Relaxed structures: Ca3SiO

The amount of Sc in Ca3SiO was varied, by putting it in place of one Ca atom (11-fold site) in cells of 40 and 10 atoms. In each cell the atoms and the lattice relaxed.

Ca3SiO (Imma), relaxed in LDA (GPAW):
{"group": "Imma", "cell": {"a": 6.514, "b": 9.21, "c": 6.531}, "sites": [["Ca", "4e", 0, 0.25, 0.0303], ["Ca", "8g", 0.25, 0.0153, 0.75], ["O", "4a", 0, 0, 0], ["Si", "4e", 0, 0.25, 0.5004]]}

Ca3SiO (Imma), relaxed in LAK (VASP):
{"group": "Imma", "cell": {"a": 6.662, "b": 9.428, "c": 6.689}, "sites": [["Ca", "4e", 0, 0.25, 0.0367], ["Ca", "8g", 0.25, 0.0188, 0.75], ["O", "4a", 0, 0, 0], ["Si", "4e", 0, 0.25, 0.5009]]}

Ca3SiO (Imma), relaxed in HSEsol (our DFT code):
{"group": "Imma", "cell": {"a": 6.585, "b": 9.313, "c": 6.599}, "sites": [["Ca", "4e", 0, 0.25, 0.0279], ["Ca", "8g", 0.25, 0.0141, 0.75], ["O", "4a", 0, 0, 0], ["Si", "4e", 0, 0.25, 0.5003]]}

Sc substituting for Ca (11-fold site) in Ca3SiO (Imma), 4.17% Sc, spin-polarized, relaxed in r2SCAN (our DFT code):
{"group": "Fmm2", "cell": {"a": 13.237, "b": 18.617, "c": 13.314}, "sites": [["Ca", "4a", 0, 0, 0.3953], ["Ca", "8b", 0.25, 0.25, 0.1444], ["Ca", "8c", 0, 0.2488, 0.8561], ["Ca", "8d", 0.249, 0, 0.1049], ["Ca", "16e", 0.1249, 0.1355, 0.5006], ["Ca", "16e", 0.1249, 0.1126, 0.7497], ["Ca", "16e", 0.1255, 0.1164, 0.2502], ["Ca", "16e", 0.1257, 0.1329, 0.0003], ["O", "8c", 0, 0.1153, 0.8763], ["O", "8c", 0, 0.1251, 0.3746], ["O", "16e", 0.25, 0.1247, 0.6251], ["Sc", "4a", 0, 0, 0.8979], ["Si", "4a", 0, 0, 0.1154], ["Si", "4a", 0, 0, 0.6246], ["Si", "8b", 0.25, 0.25, 0.3755], ["Si", "8c", 0, 0.2492, 0.1252], ["Si", "8d", 0.2453, 0, 0.8749]]}

Sc substituting for Ca (11-fold site) in Ca3SiO (Imma), 4.17% Sc, spin-polarized, relaxed in PBEsol (our DFT code):
{"group": "Fmm2", "cell": {"a": 13.129, "b": 18.459, "c": 13.208}, "sites": [["Ca", "4a", 0, 0, 0.3959], ["Ca", "8b", 0.25, 0.25, 0.1446], ["Ca", "8c", 0, 0.2488, 0.856], ["Ca", "8d", 0.2493, 0, 0.1049], ["Ca", "16e", 0.1249, 0.1357, 0.5006], ["Ca", "16e", 0.1249, 0.1128, 0.7497], ["Ca", "16e", 0.1255, 0.1162, 0.2502], ["Ca", "16e", 0.1256, 0.133, 0.0002], ["O", "8c", 0, 0.1154, 0.8762], ["O", "8c", 0, 0.1251, 0.3747], ["O", "16e", 0.25, 0.1247, 0.6251], ["Sc", "4a", 0, 0, 0.8973], ["Si", "4a", 0, 0, 0.1149], ["Si", "4a", 0, 0, 0.6252], ["Si", "8b", 0.25, 0.25, 0.3755], ["Si", "8c", 0, 0.2491, 0.1251], ["Si", "8d", 0.2448, 0, 0.8748]]}

Sc substituting for Ca (11-fold site) in Ca3SiO (Imma), 16.7% Sc, relaxed in r2SCAN (our DFT code):
10
Lattice="-6.5702 0 0 3.2851 -4.5089 -3.3555 -3.2851 -4.5089 3.3555" pbc="T T T"
Ca -4.932 -4.746 -1.665
Ca -1.638 -4.746 -1.665
Ca 0 -2.254 -0.338
Si -3.285 -2.254 -0.17
O -6.57 -8.881 0.021
Si -3.285 -6.763 0.023
O -6.57 -4.646 0.021
Sc -6.57 -6.763 0.394
Ca -8.217 -4.272 1.69
Ca -4.923 -4.272 1.69

Sc substituting for Ca (11-fold site) in Ca3SiO (Imma), 16.7% Sc, relaxed in PBEsol (our DFT code):
10
Lattice="-6.5151 0 0 3.2575 -4.467 -3.3289 -3.2575 -4.467 3.3289" pbc="T T T"
Ca -4.89 -4.698 -1.652
Ca -1.625 -4.698 -1.652
Ca 0 -2.234 -0.327
Si -3.258 -2.234 -0.166
O -6.515 -8.8 0.02
Si -3.258 -6.701 0.025
O -6.515 -4.602 0.02
Sc -6.515 -6.701 0.38
Ca -8.148 -4.236 1.677
Ca -4.882 -4.236 1.677

Sc substituting for Ca (11-fold site) in Ca3SiO (Imma), 16.7% Sc, relaxed in LDA (GPAW):
10
Lattice="-6.4482 0 0 3.2241 -4.4235 -3.2877 -3.2241 -4.4235 3.2877" pbc="T T T"
Ca -4.841 -4.634 -1.634
Ca -1.608 -4.634 -1.634
Ca 0 -2.212 -0.297
Si -3.224 -2.212 -0.159
O -6.448 -8.713 0.019
Si -3.224 -6.635 0.022
O -6.448 -4.557 0.019
Sc -6.448 -6.635 0.355
Ca -8.065 -4.213 1.654
Ca -4.832 -4.213 1.654

Sc substituting for Ca (11-fold site) in Ca3SiO (Imma), 16.7% Sc, relaxed in LAK (VASP):
10
Lattice="-6.5985 0 0 3.2993 -4.5293 -3.3753 -3.2993 -4.5293 3.3753" pbc="T T T"
Ca -4.952 -4.771 -1.677
Ca -1.646 -4.771 -1.677
Ca 0 -2.265 -0.35
Si -3.299 -2.265 -0.161
O -6.599 -8.924 0.02
Si -3.299 -6.794 0.025
O -6.599 -4.664 0.02
Sc -6.599 -6.794 0.402
Ca -8.252 -4.287 1.699
Ca -4.945 -4.287 1.699
